Relaxed structures: Cu2InAlO4

Films of Cu2InAlO4 with (11-20) faces were cut to different thicknesses. Each has the bulk's composition, and bare surfaces. The in-plane lattice was held at the bulk's, and all atoms relaxed.

The (11-20) surface of Cu2InAlO4 (R-3m), 4.6 Å film, relaxed in PBEsol (Quantum ESPRESSO):
24
Lattice="11.6542 0.001 0 -0.8051 5.2427 0 0 0 16.0688" pbc="T T F"
In 5.827 0 6.404
O 4.429 1.47 6.395
O 6.42 3.774 6.395
O 0.733 1.253 6.608
Cu 2.602 1.308 6.638
Cu 8.248 3.936 6.638
O 10.116 3.991 6.608
Al -0.403 2.621 6.79
Al 0 0 8.034
O 6.799 1.051 8.034
Cu 8.579 1.32 8.034
O 10.393 1.516 8.034
In 5.425 2.622 8.034
O 0.456 3.728 8.034
Cu 2.27 3.923 8.034
O 4.05 4.192 8.034
Al -0.403 2.621 9.278
Cu 2.602 1.308 9.431
Cu 8.248 3.936 9.431
O 0.733 1.253 9.461
O 10.116 3.991 9.461
In 5.827 0 9.665
O 4.429 1.47 9.674
O 6.42 3.774 9.674

The (11-20) surface of Cu2InAlO4 (R-3m), 6.1 Å film, relaxed in PBEsol (Quantum ESPRESSO):
32
Lattice="11.6542 0.001 0 -0.8051 5.2427 0 0 0 17.6033" pbc="T T F"
O 4.418 1.462 6.3
O 6.432 3.782 6.3
In 5.827 0 6.395
O 0.727 1.276 6.624
Cu 2.599 1.302 6.611
Cu 8.25 3.941 6.611
O 10.123 3.968 6.624
Al -0.403 2.621 7.022
Al 0 0 7.809
In 5.425 2.622 7.856
O 6.792 1.029 8.01
O 4.057 4.215 8.01
Cu 8.591 1.276 8.172
O 10.418 1.489 8.152
O 0.431 3.754 8.152
Cu 2.258 3.968 8.172
Cu 2.661 1.347 9.431
Cu 8.188 3.897 9.431
O 0.834 1.133 9.451
O 10.015 4.111 9.451
O 4.46 1.594 9.594
O 6.389 3.65 9.594
In 5.827 0 9.747
Al -0.403 2.621 9.795
Al 0 0 10.582
Cu 8.653 1.32 10.993
O 10.525 1.347 10.979
O 0.324 3.897 10.979
Cu 2.196 3.924 10.993
In 5.425 2.622 11.209
O 6.834 1.161 11.303
O 4.015 4.083 11.303

The (11-20) surface of Cu2InAlO4 (R-3m), 7.7 Å film, relaxed in PBEsol (Quantum ESPRESSO):
40
Lattice="11.6542 0.001 0 -0.8051 5.2427 0 0 0 19.1377" pbc="T T F"
In 5.827 0 6.298
O 4.405 1.457 6.272
O 6.444 3.787 6.272
Cu 2.593 1.278 6.638
Cu 8.256 3.965 6.638
O 0.729 1.246 6.72
O 10.121 3.998 6.72
Al -0.403 2.621 6.972
In 5.425 2.622 7.836
O 6.806 1.033 7.911
O 4.043 4.211 7.911
Al 0 0 8.053
Cu 8.588 1.322 8.136
Cu 2.261 3.922 8.136
O 10.411 1.561 8.188
O 0.439 3.682 8.188
In 5.827 0 9.569
O 0.787 1.021 9.569
Cu 2.633 1.306 9.569
O 4.456 1.621 9.569
Al -0.403 2.621 9.569
O 6.393 3.623 9.569
Cu 8.216 3.938 9.569
O 10.062 4.222 9.569
O 10.411 1.561 10.949
O 0.439 3.682 10.949
Cu 8.588 1.322 11.001
Cu 2.261 3.922 11.001
Al 0 0 11.085
O 6.806 1.033 11.226
O 4.043 4.211 11.226
In 5.425 2.622 11.301
Al -0.403 2.621 12.166
O 0.729 1.246 12.418
O 10.121 3.998 12.418
Cu 2.593 1.278 12.5
Cu 8.256 3.965 12.5
In 5.827 0 12.84
O 4.405 1.457 12.866
O 6.444 3.787 12.866
